Relaxed structures: CuMn2InSe4

Biaxial strain was applied to CuMn2InSe4 in the (001) plane. Positive strain is tensile. The atoms and the rest of the lattice relaxed, so that the only stress is the imposed one.

CuMn2InSe4 (I-42m), spin-polarized, relaxed in B3LYP:
{"group": "I-42m", "cell": {"a": 5.955, "c": 11.911}, "sites": [["Cu", "2a", 0, 0, 0], ["In", "2b", 0, 0, 0.5], ["Mn", "4d", 0, 0.5, 0.25], ["Se", "8i", 0.241, 0.241, 0.8753]]}

CuMn2InSe4 (I-42m), -0.75% biaxial strain in the (001) plane, spin-polarized, relaxed in HSE06:
{"group": "I-42m", "cell": {"a": 5.823, "c": 11.891}, "sites": [["Cu", "2a", 0, 0, 0], ["In", "2b", 0, 0, 0.5], ["Mn", "4d", 0, 0.5, 0.25], ["Se", "8i", 0.2395, 0.2395, 0.8766]]}

CuMn2InSe4 (I-42m), -0.75% biaxial strain in the (001) plane, spin-polarized, relaxed in PBEsol:
{"group": "I-42m", "cell": {"a": 5.666, "c": 11.636}, "sites": [["Cu", "2a", 0, 0, 0], ["In", "2b", 0, 0, 0.5], ["Mn", "4d", 0, 0.5, 0.25], ["Se", "8i", 0.2331, 0.2331, 0.8726]]}

CuMn2InSe4 (I-42m), -0.75% biaxial strain in the (001) plane, spin-polarized, relaxed in r2SCAN:
{"group": "I-42m", "cell": {"a": 5.771, "c": 11.797}, "sites": [["Cu", "2a", 0, 0, 0], ["In", "2b", 0, 0, 0.5], ["Mn", "4d", 0, 0.5, 0.25], ["Se", "8i", 0.2362, 0.2362, 0.8755]]}

CuMn2InSe4 (I-42m), -0.75% biaxial strain in the (001) plane, spin-polarized, relaxed in r2SCAN+rVV10:
{"group": "I-42m", "cell": {"a": 5.739, "c": 11.749}, "sites": [["Cu", "2a", 0, 0, 0], ["In", "2b", 0, 0, 0.5], ["Mn", "4d", 0, 0.5, 0.25], ["Se", "8i", 0.2356, 0.2356, 0.8754]]}

CuMn2InSe4 (I-42m), -1.5% biaxial strain in the (001) plane, spin-polarized, relaxed in HSE06:
{"group": "I-42m", "cell": {"a": 5.779, "c": 12.003}, "sites": [["Cu", "2a", 0, 0, 0], ["In", "2b", 0, 0, 0.5], ["Mn", "4d", 0, 0.5, 0.25], ["Se", "8i", 0.2391, 0.2391, 0.8767]]}

CuMn2InSe4 (I-42m), -1.5% biaxial strain in the (001) plane, spin-polarized, relaxed in PBEsol:
{"group": "I-42m", "cell": {"a": 5.623, "c": 11.756}, "sites": [["Cu", "2a", 0, 0, 0], ["In", "2b", 0, 0, 0.5], ["Mn", "4d", 0, 0.5, 0.25], ["Se", "8i", 0.2329, 0.2329, 0.8726]]}

CuMn2InSe4 (I-42m), -1.5% biaxial strain in the (001) plane, spin-polarized, relaxed in r2SCAN:
{"group": "I-42m", "cell": {"a": 5.727, "c": 11.913}, "sites": [["Cu", "2a", 0, 0, 0], ["In", "2b", 0, 0, 0.5], ["Mn", "4d", 0, 0.5, 0.25], ["Se", "8i", 0.2359, 0.2359, 0.8756]]}

CuMn2InSe4 (I-42m), -1.5% biaxial strain in the (001) plane, spin-polarized, relaxed in r2SCAN+rVV10:
{"group": "I-42m", "cell": {"a": 5.696, "c": 11.868}, "sites": [["Cu", "2a", 0, 0, 0], ["In", "2b", 0, 0, 0.5], ["Mn", "4d", 0, 0.5, 0.25], ["Se", "8i", 0.2354, 0.2354, 0.8755]]}

CuMn2InSe4 (I-42m), -2.25% biaxial strain in the (001) plane, spin-polarized, relaxed in HSE06:
{"group": "I-42m", "cell": {"a": 5.735, "c": 12.117}, "sites": [["Cu", "2a", 0, 0, 0], ["In", "2b", 0, 0, 0.5], ["Mn", "4d", 0, 0.5, 0.25], ["Se", "8i", 0.2388, 0.2388, 0.8767]]}

CuMn2InSe4 (I-42m), -2.25% biaxial strain in the (001) plane, spin-polarized, relaxed in PBEsol:
{"group": "I-42m", "cell": {"a": 5.581, "c": 11.873}, "sites": [["Cu", "2a", 0, 0, 0], ["In", "2b", 0, 0, 0.5], ["Mn", "4d", 0, 0.5, 0.25], ["Se", "8i", 0.2327, 0.2327, 0.8727]]}

CuMn2InSe4 (I-42m), -2.25% biaxial strain in the (001) plane, spin-polarized, relaxed in r2SCAN:
{"group": "I-42m", "cell": {"a": 5.684, "c": 12.027}, "sites": [["Cu", "2a", 0, 0, 0], ["In", "2b", 0, 0, 0.5], ["Mn", "4d", 0, 0.5, 0.25], ["Se", "8i", 0.2357, 0.2357, 0.8756]]}

CuMn2InSe4 (I-42m), -2.25% biaxial strain in the (001) plane, spin-polarized, relaxed in r2SCAN+rVV10:
{"group": "I-42m", "cell": {"a": 5.653, "c": 11.985}, "sites": [["Cu", "2a", 0, 0, 0], ["In", "2b", 0, 0, 0.5], ["Mn", "4d", 0, 0.5, 0.25], ["Se", "8i", 0.2352, 0.2352, 0.8755]]}

CuMn2InSe4 (I-42m), -2.25% biaxial strain in the (001) plane, spin-polarized, relaxed in B3LYP:
{"group": "I-42m", "cell": {"a": 5.822, "c": 12.229}, "sites": [["Cu", "2a", 0, 0, 0], ["In", "2b", 0, 0, 0.5], ["Mn", "4d", 0, 0.5, 0.25], ["Se", "8i", 0.2399, 0.2399, 0.8755]]}

CuMn2InSe4 (I-42m), -2.25% biaxial strain in the (001) plane, other dimensions held, spin-polarized, relaxed in HSE06:
{"group": "I-42m", "cell": {"a": 5.735, "c": 11.782}, "sites": [["Cu", "2a", 0, 0, 0], ["In", "2b", 0, 0, 0.5], ["Mn", "4d", 0, 0.5, 0.25], ["Se", "8i", 0.2381, 0.2381, 0.8765]]}

CuMn2InSe4 (I-42m), -2.25% biaxial strain in the (001) plane, other dimensions held, spin-polarized, relaxed in PBEsol:
{"group": "I-42m", "cell": {"a": 5.581, "c": 11.516}, "sites": [["Cu", "2a", 0, 0, 0], ["In", "2b", 0, 0, 0.5], ["Mn", "4d", 0, 0.5, 0.25], ["Se", "8i", 0.2324, 0.2324, 0.8721]]}

CuMn2InSe4 (I-42m), -2.25% biaxial strain in the (001) plane, other dimensions held, spin-polarized, relaxed in r2SCAN:
{"group": "I-42m", "cell": {"a": 5.684, "c": 11.679}, "sites": [["Cu", "2a", 0, 0, 0], ["In", "2b", 0, 0, 0.5], ["Mn", "4d", 0, 0.5, 0.25], ["Se", "8i", 0.2353, 0.2353, 0.8752]]}

CuMn2InSe4 (I-42m), -2.25% biaxial strain in the (001) plane, other dimensions held, spin-polarized, relaxed in r2SCAN+rVV10:
{"group": "I-42m", "cell": {"a": 5.653, "c": 11.627}, "sites": [["Cu", "2a", 0, 0, 0], ["In", "2b", 0, 0, 0.5], ["Mn", "4d", 0, 0.5, 0.25], ["Se", "8i", 0.2347, 0.2347, 0.875]]}
